Relaxed structures: Pt4Se

In Pt4Se, every Se atom was replaced by S or Te. Each began in the structure of Pt4Se, and the atoms and the lattice relaxed within its symmetry.

Pt4Se (P-421c), unstable to distortion according to a learned potential, relaxed in r2SCAN (VASP):
{"group": "P-42_1c", "cell": {"a": 5.498, "c": 5.365}, "sites": [["Pt", "8e", 0.1126, 0.2805, 0.3695], ["Se", "2a", 0, 0, 0]]}

Pt4Se (P-421c), unstable to distortion according to a learned potential, relaxed in MS-PBEl (VASP):
{"group": "P-42_1c", "cell": {"a": 5.45, "c": 5.307}, "sites": [["Pt", "8e", 0.1106, 0.2802, 0.3683], ["Se", "2a", 0, 0, 0]]}

Pt4S (P-421c), unstable to distortion according to a learned potential, relaxed in MS-PBEl (VASP):
{"group": "P-42_1c", "cell": {"a": 5.181, "c": 5.538}, "sites": [["Pt", "8e", 0.1372, 0.2763, 0.359], ["S", "2a", 0, 0, 0]]}

Pt4Te (P-421c), unstable to distortion according to a learned potential, relaxed in PBEsol (VASP):
{"group": "P-42_1c", "cell": {"a": 5.697, "c": 5.25}, "sites": [["Pt", "8e", 0.0969, 0.2855, 0.385], ["Te", "2a", 0, 0, 0]]}

Pt4Te (P-421c), unstable to distortion according to a learned potential, relaxed in MS-PBEl (VASP):
{"group": "P-42_1c", "cell": {"a": 5.705, "c": 5.219}, "sites": [["Pt", "8e", 0.0976, 0.2862, 0.388], ["Te", "2a", 0, 0, 0]]}

Pt4Te (P-421c), held on the lattice of Pt4Se, relaxed in r2SCAN (VASP):
{"group": "P-42_1c", "cell": {"a": 5.498, "c": 5.363}, "sites": [["Pt", "8e", 0.1014, 0.2816, 0.3743], ["Te", "2a", 0, 0, 0]]}

Pt4Te (P-421c), held on the lattice of Pt4Se, relaxed in PBEsol (VASP):
{"group": "P-42_1c", "cell": {"a": 5.439, "c": 5.352}, "sites": [["Pt", "8e", 0.0997, 0.281, 0.3727], ["Te", "2a", 0, 0, 0]]}

Pt4Te (P-421c), held on the lattice of Pt4Se, relaxed in MS-PBEl (VASP):
{"group": "P-42_1c", "cell": {"a": 5.45, "c": 5.308}, "sites": [["Pt", "8e", 0.0997, 0.2818, 0.3751], ["Te", "2a", 0, 0, 0]]}
